Relaxed structures: Rb6Ag3Cr3SeCl17

A second Se atom was put on Cl sites at different distances from the first, in Se-doped Rb2AgCrCl6. All runs used one cell of 30 atoms, in which the atoms and the lattice relaxed.

Rb6Ag3Cr3SeCl17 (P1), spin-polarized, relaxed in r2SCAN (doubtful):
30
Lattice="-7.1604 0.0679 -0.0788 3.6403 -6.229 0.0319 0.1917 0.0203 17.5861" pbc="T T T"
Ag -3.498 -6.117 -0.028
Cl -3.438 -3.86 1.425
Rb 0.044 -4.086 1.463
Cl -5.274 -1.05 1.529
Cl -1.932 -0.882 1.575
Cr -3.564 -1.995 2.881
Cl -5.208 -3.119 4.167
Cl -1.856 -2.938 4.218
Rb 3.636 -6.149 4.349
Cl -3.69 -0.111 4.323
Ag 0.028 -4.116 5.896
Rb -3.622 -2.04 7.095
Cl 0.208 -1.725 7.099
Cl 1.916 -5.27 7.542
Cl -1.875 -4.886 7.533
Cr 0.014 -0.056 8.782
Cl -5.36 -1.01 9.921
Se -1.473 -1.512 10.019
Rb 0.202 -4.448 10.313
Cl -3.641 -4.527 10.373
Ag -3.435 -1.969 11.612
Rb -3.267 -6.116 13.321
Cl 0.405 -5.978 13.294
Cl -1.411 -3.15 13.311
Cl -5.212 -2.895 13.296
Cr 0.281 -4.06 14.676
Cl -1.351 -5.133 16.011
Cl 1.989 -4.977 16.056
Cl 0.162 -2.159 16.099
Rb -3.321 -1.949 16.096

Rb6Ag3Cr3SeCl17 (P1), spin-polarized, relaxed in PBEsol:
30
Lattice="-7.0717 0.1104 -0.1163 3.6328 -6.1589 0.0407 0.2851 0.0484 17.2608" pbc="T T T"
Ag -3.409 -5.99 -0.056
Cl -3.312 -3.761 1.349
Rb 0.068 -4.02 1.434
Cl -5.202 -1.018 1.466
Cl -1.901 -0.779 1.565
Cr -3.505 -1.938 2.816
Cl -1.809 -2.858 4.142
Cl 1.946 -3.218 4.167
Rb 3.645 -6.078 4.286
Cl -3.689 -0.097 4.264
Ag 0.046 -4.062 5.798
Rb -3.512 -2.017 6.962
Cl 0.308 -1.721 6.963
Cl 1.983 -5.247 7.366
Cl -1.802 -4.812 7.401
Cr -0.026 -0.119 8.666
Cl -5.237 -0.934 9.71
Se -1.419 -1.559 9.782
Cl -3.574 -4.446 10.133
Rb 0.276 -4.379 10.06
Ag -3.343 -1.814 11.365
Rb -3.102 -5.974 13.022
Cl 0.622 -5.815 13.003
Cl -1.224 -3.062 12.994
Cl -4.966 -2.698 13.085
Cr 0.413 -3.945 14.388
Cl -1.216 -5.059 15.644
Cl 2.077 -4.847 15.795
Cl 0.206 -2.085 15.823
Rb -3.159 -1.834 15.797

Rb6Ag3Cr3SeCl17 (P1), spin-polarized, relaxed in r2SCAN+rVV10 (doubtful):
30
Lattice="-7.0942 0.0645 -0.0649 3.6041 -6.168 0.0397 0.157 -0.0219 17.4436" pbc="T T T"
Ag -3.478 -6.065 -0.009
Cl -3.408 -3.83 1.417
Rb 0.033 -4.046 1.458
Cl -5.243 -1.039 1.523
Cl -1.919 -0.864 1.567
Cr -3.539 -1.978 2.871
Cl -5.175 -3.1 4.148
Rb -3.5 -6.013 4.24
Cl -1.832 -2.917 4.2
Cl -3.667 -0.1 4.306
Ag 0.019 -4.079 5.87
Rb -3.582 -2.008 7.046
Cl 0.213 -1.689 7.003
Cl 1.897 -5.19 7.494
Cl -1.848 -4.818 7.53
Cr 0.01 -0.068 8.711
Cl -5.308 -1.05 9.847
Se -1.469 -1.53 9.92
Rb 0.192 -4.438 10.27
Cl -3.614 -4.517 10.353
Ag -3.416 -2.001 11.524
Cl 0.358 -5.997 13.198
Cl -1.463 -3.175 13.205
Cl -5.213 -2.92 13.188
Rb -6.883 0.044 13.194
Cr 0.234 -4.074 14.562
Cl -1.383 -5.142 15.902
Cl 1.94 -4.976 15.935
Cl 0.113 -2.18 15.976
Rb -3.332 -1.98 15.975

Rb6Ag3Cr3Se2Cl16 (P1), close pair, spin-polarized, relaxed in r2SCAN:
30
Lattice="-7.0636 0.0681 -0.1905 3.5948 -6.2186 -0.1043 0.4495 0.564 18.3413" pbc="T T T"
Cl -3.375 -3.865 1.348
Cl -5.093 -0.945 1.523
Rb 0.138 -4.136 1.564
Cl -1.74 -0.923 1.608
Cr -3.444 -1.998 2.84
Cl -1.802 -3.059 4.208
Cl 1.939 -3.154 4.294
Cl -3.514 -0.179 4.343
Rb 0.043 -0.072 4.508
Ag 0.019 -4.15 5.85
Rb -3.528 -2.259 7.112
Cl 1.842 -5.485 7.292
Cl -1.74 -5.398 7.407
Cl 0.048 -2.057 7.549
Cr -0.112 -0.06 8.939
Cl -3.723 -4.215 9.865
Rb 0.072 -4.428 9.954
Se -1.478 -1.442 10.565
Se 0.842 -1.205 10.931
Ag -2.722 -0.787 12.667
Cl 0.668 -4.557 13.387
Rb -2.86 -4.941 13.477
Cl -4.631 -1.771 14.148
Cl -0.935 -1.819 14.385
Cr 0.715 -3.168 15.348
Cl -0.956 -4.511 16.365
Cl 2.371 -4.534 16.389
Rb -2.891 -1.302 16.993
Cl 0.727 -1.736 17.214
Ag -2.882 -5.427 17.987

Rb6Ag3Cr3Se2Cl16 (P1), close pair, spin-polarized, relaxed in PBEsol:
30
Lattice="-6.9633 0.0774 -0.1941 3.5526 -6.1313 -0.1021 0.4587 0.5626 18.0763" pbc="T T T"
Cl -3.313 -3.812 1.317
Rb 0.144 -4.079 1.55
Cl -5.027 -0.925 1.494
Cl -1.705 -0.89 1.577
Cr -3.39 -1.962 2.791
Cl -1.761 -3.012 4.147
Cl 1.917 -3.126 4.24
Cl -3.465 -0.166 4.285
Rb 0.044 -0.073 4.436
Ag 0.022 -4.082 5.767
Rb -3.478 -2.229 6.992
Cl 1.818 -5.416 7.181
Cl -1.688 -5.337 7.294
Cl 0.039 -2.038 7.454
Cr -0.108 -0.057 8.811
Cl -3.646 -4.139 9.714
Rb 0.094 -4.365 9.808
Se -1.472 -1.429 10.412
Se 0.843 -1.185 10.78
Ag -2.667 -0.744 12.493
Cl 0.702 -4.467 13.18
Rb -2.789 -4.858 13.273
Cl -4.562 -1.685 13.934
Cl -0.918 -1.793 14.171
Cr 0.729 -3.107 15.126
Cl -0.909 -4.461 16.121
Cl 2.382 -4.445 16.148
Rb -2.833 -1.268 16.748
Cl 0.724 -1.695 16.978
Ag -2.813 -5.323 17.712

Rb6Ag3Cr3Se2Cl16 (P1), close pair, spin-polarized, relaxed in r2SCAN+rVV10:
30
Lattice="-6.9812 0.0606 -0.1613 3.5474 -6.1393 -0.1031 0.373 0.5152 18.1789" pbc="T T T"
Cl -3.349 -3.845 1.354
Cl -5.059 -0.932 1.527
Rb 0.122 -4.097 1.571
Cl -1.716 -0.914 1.607
Cr -3.413 -1.981 2.834
Cl -1.78 -3.036 4.198
Cl 1.903 -3.124 4.265
Cl -3.479 -0.172 4.338
Rb 0.043 -0.078 4.481
Ag 0.015 -4.105 5.819
Rb -3.479 -2.248 7.093
Cl 1.816 -5.437 7.247
Cl -1.732 -5.324 7.374
Cl 0.081 -2.055 7.51
Cr -0.105 -0.074 8.894
Rb 0.049 -4.42 9.897
Cl -3.694 -4.161 9.857
Se -1.476 -1.469 10.482
Se 0.842 -1.218 10.888
Ag -2.825 -0.851 12.518
Cl 0.571 -4.515 13.213
Rb -2.929 -4.863 13.314
Cl -4.659 -1.756 14.071
Cl -1.023 -1.792 14.257
Cr 0.606 -3.17 15.192
Cl 2.249 -4.552 16.212
Cl -1.061 -4.525 16.175
Rb -2.938 -1.35 16.869
Cl 0.617 -1.786 17.084
Ag -2.94 -5.406 17.826

Rb6Ag3Cr3Se2Cl16 (P1), middle pair, spin-polarized, relaxed in PBEsol:
30
Lattice="-7.0976 0.0346 -0.233 3.5833 -6.1059 0.1878 0.5517 -0.1915 17.321" pbc="T T T"
Cl -5.191 -1.194 1.412
Cl -1.879 -1.133 1.414
Rb 0.087 -4.143 1.481
Cl -3.468 -4.042 1.483
Cr -3.511 -2.077 2.792
Cl -3.521 -0.119 4.063
Cl -1.83 -2.974 4.157
Rb -0.047 -0.072 4.204
Cl 1.91 -3.074 4.403
Ag -0.024 -4.056 5.898
Cl -2.033 -5.321 6.909
Rb -3.62 -1.999 6.889
Cl 1.759 -5.278 7.587
Cl -0.164 -2.009 7.577
Cr 3.542 -6.027 8.893
Cl -3.279 -3.854 9.556
Cl -5.167 -0.587 9.634
Rb 0.298 -3.968 10.173
Se -1.201 -0.813 10.524
Ag -3.486 -1.872 11.159
Cl -4.669 -3.202 12.993
Se -2.501 -0.22 12.963
Cl -0.921 -3.489 13.15
Rb -6.216 -0.222 13.11
Cr 0.761 -4.41 14.392
Cl -0.806 -5.427 15.841
Cl 2.471 -5.168 15.901
Cl 0.618 -2.468 15.896
Rb -2.806 -2.352 15.9
Ag -6.437 -0.258 17.068

Rb6Ag3Cr3Se2Cl16 (P1), far pair, spin-polarized, relaxed in r2SCAN (doubtful):
30
Lattice="-7.1523 0.1336 -0.2286 3.6934 -6.2874 0.0454 0.5485 0.1988 17.8826" pbc="T T T"
Ag -3.315 -6.025 -0.147
Rb 0.164 -4.031 1.45
Cl -3.309 -3.761 1.378
Cl -5.152 -0.937 1.475
Cl -1.801 -0.77 1.614
Cr -3.47 -1.914 2.853
Cl -1.788 -2.882 4.205
Cl 2.011 -3.193 4.313
Cl -3.637 -0.04 4.319
Rb 3.737 -6.135 4.393
Ag 0.086 -4.133 5.95
Rb -3.582 -2.001 7.011
Cl 0.178 -1.693 7.079
Cl -1.866 -4.835 7.548
Cl 1.943 -5.304 7.683
Cr -0.012 -0.123 8.838
Cl -5.338 -1.053 9.718
Se -1.485 -1.629 10.059
Cl -3.589 -4.736 10.447
Rb 0.236 -4.562 10.417
Ag -3.577 -2.165 11.377
Cl -0.713 -2.848 13.43
Cl 1.003 -5.666 13.508
Rb -2.812 -5.861 13.566
Se -4.377 -2.506 13.711
Cr 0.848 -3.787 14.877
Cl -0.914 -4.875 16.159
Cl 2.429 -4.773 16.426
Cl 0.612 -1.919 16.397
Rb -2.745 -1.554 16.542

Rb6Ag3Cr3Se2Cl16 (P1), far pair, spin-polarized, relaxed in PBEsol:
30
Lattice="-7.0404 0.1393 -0.2545 3.6426 -6.1838 0.0484 0.6139 0.2278 17.6071" pbc="T T T"
Ag -3.252 -5.903 -0.197
Cl -3.239 -3.693 1.338
Rb 0.159 -3.956 1.422
Cl -5.082 -0.914 1.431
Cl -1.765 -0.724 1.568
Cr -3.413 -1.866 2.795
Cl -1.74 -2.81 4.135
Cl -3.592 -0.01 4.243
Rb 3.69 -6.015 4.297
Cl 1.979 -3.154 4.265
Ag 0.087 -4.056 5.877
Rb -3.46 -1.945 6.886
Cl 0.272 -1.637 6.937
Cl 1.976 -5.199 7.55
Cl -1.789 -4.729 7.477
Cr -0.026 -0.176 8.726
Cl -5.216 -1.04 9.539
Se -1.457 -1.565 9.862
Rb 0.263 -4.466 10.241
Cl -3.49 -4.671 10.285
Ag -3.498 -2.204 11.126
Cl -0.612 -2.776 13.196
Cl 1.073 -5.525 13.297
Rb -2.68 -5.716 13.374
Se -4.212 -2.415 13.469
Cr 0.972 -3.64 14.59
Cl -0.802 -4.76 15.899
Cl 0.64 -1.855 16.146
Cl 2.445 -4.648 16.203
Rb -2.657 -1.482 16.279

Rb6Ag3Cr3Se2Cl16 (P1), far pair, spin-polarized, relaxed in r2SCAN+rVV10 (doubtful):
30
Lattice="-7.08 0.1153 -0.2072 3.6405 -6.2065 0.0705 0.4931 0.0955 17.7235" pbc="T T T"
Ag -3.303 -5.999 -0.12
Cl -3.297 -3.777 1.397
Rb 0.145 -4.01 1.46
Cl -5.107 -0.945 1.462
Cl -1.767 -0.812 1.613
Cr -3.446 -1.922 2.851
Cl -1.779 -2.889 4.211
Cl 1.957 -3.15 4.286
Cl -3.599 -0.042 4.293
Rb 3.678 -6.064 4.374
Ag 0.059 -4.087 5.936
Rb -3.558 -1.967 6.985
Cl 0.167 -1.658 7.011
Cl 1.897 -5.197 7.639
Cl -1.854 -4.774 7.563
Cr -0.033 -0.11 8.777
Cl -5.316 -1.084 9.688
Se -1.5 -1.612 9.98
Cl -3.584 -4.673 10.428
Rb 0.199 -4.517 10.368
Ag -3.552 -2.105 11.353
Cl -0.767 -2.941 13.28
Rb -2.832 -5.955 13.425
Cl 0.92 -5.776 13.378
Se -4.368 -2.648 13.638
Cr 0.774 -3.893 14.742
Cl -1.011 -4.944 15.998
Cl 2.302 -4.897 16.313
Cl 0.549 -2.034 16.255
Rb -2.775 -1.708 16.428

Rb2AgCrCl6 (P1), spin-polarized, relaxed in r2SCAN:
30
Lattice="-7.1414 0.0074 -0.0125 3.5783 -6.1809 0.0107 0.0302 -0.0131 17.4867" pbc="T T T"
Ag -0.001 0 -0.001
Rb 0.008 -4.12 1.46
Cl -3.462 -3.927 1.46
Cl -5.234 -1.086 1.542
Cl -1.888 -0.976 1.632
Cr -3.563 -2.058 2.909
Cl -5.237 -3.14 4.187
Cl -1.891 -3.03 4.277
Cl -3.662 -0.19 4.359
Rb 0.008 -0.004 4.372
Ag 0.015 -4.122 5.831
Rb -3.555 -2.062 7.282
Cl 0.115 -1.878 7.297
Cl 1.922 -5.218 7.385
Cl -1.873 -5.101 7.463
Cr 0.015 -0.007 8.744
Cl -1.66 -1.086 10.023
Cl -5.455 -0.969 10.101
Cl -3.648 -4.309 10.189
Rb 0.022 -4.125 10.203
Ag -3.55 -2.064 11.653
Rb 3.6 -6.19 13.125
Cl 0.13 -5.997 13.126
Cl -1.641 -3.157 13.207
Cl 1.704 -3.047 13.298
Cr 0.03 -4.129 14.575
Cl -1.644 -5.21 15.852
Cl 1.702 -5.1 15.943
Cl -0.07 -2.26 16.025
Rb -3.54 -2.067 16.025

Rb2AgCrCl6 (P1), spin-polarized, relaxed in r2SCAN+rVV10:
30
Lattice="-7.0825 0.0032 -0.0043 3.5453 -6.1304 0.0069 0.01 -0.0139 17.3404" pbc="T T T"
Ag -7.079 0.002 -0.002
Rb 0.004 -4.087 1.447
Cl -3.461 -3.922 1.468
Cl -5.21 -1.084 1.531
Cl -1.878 -0.992 1.59
Cr -3.538 -2.044 2.89
Cl -5.199 -3.095 4.189
Cl -1.866 -3.003 4.248
Rb 3.547 -6.133 4.343
Cl -3.616 -0.165 4.311
Ag 0.001 -4.088 5.781
Rb -3.537 -2.046 7.224
Cl 0.083 -1.882 7.246
Cl 1.879 -5.176 7.32
Cl -1.872 -5.079 7.376
Cr 0.005 -0.007 8.67
Cl -1.655 -1.062 9.967
Cl -5.406 -0.965 10.023
Cl -3.61 -4.259 10.097
Rb 0.01 -4.095 10.119
Ag -3.531 -2.05 11.559
Cl 0.089 -5.976 13.032
Rb 0.008 -0.011 13.006
Cl -1.66 -3.138 13.095
Cl 1.672 -3.046 13.154
Cr 0.011 -4.098 14.453
Cl -1.65 -5.15 15.753
Cl 1.682 -5.057 15.811
Cl -0.067 -2.219 15.875
Rb -3.53 -2.055 15.894
